Relaxed structures: Sc2GeSb2Te7

In Sc2GeSb2Te7, every Te atom was replaced by S or Se. Each began in the structure of Sc2GeSb2Te7, and the atoms and the lattice relaxed within its symmetry.

Sc2GeSb2Te7 (P-3m1), relaxed in rev-vdW-DF2 (VASP):
{"group": "P-3m1", "cell": {"a": 4.206, "c": 24.048}, "sites": [["Ge", "1b", 0, 0, 0.5], ["Sb", "2d", "1/3", "2/3", 0.0845], ["Sc", "2d", "1/3", "2/3", 0.3491], ["Te", "1a", 0, 0, 0], ["Te", "2c", 0, 0, 0.2868], ["Te", "2d", "1/3", "2/3", 0.5727], ["Te", "2d", "1/3", "2/3", 0.8425]]}
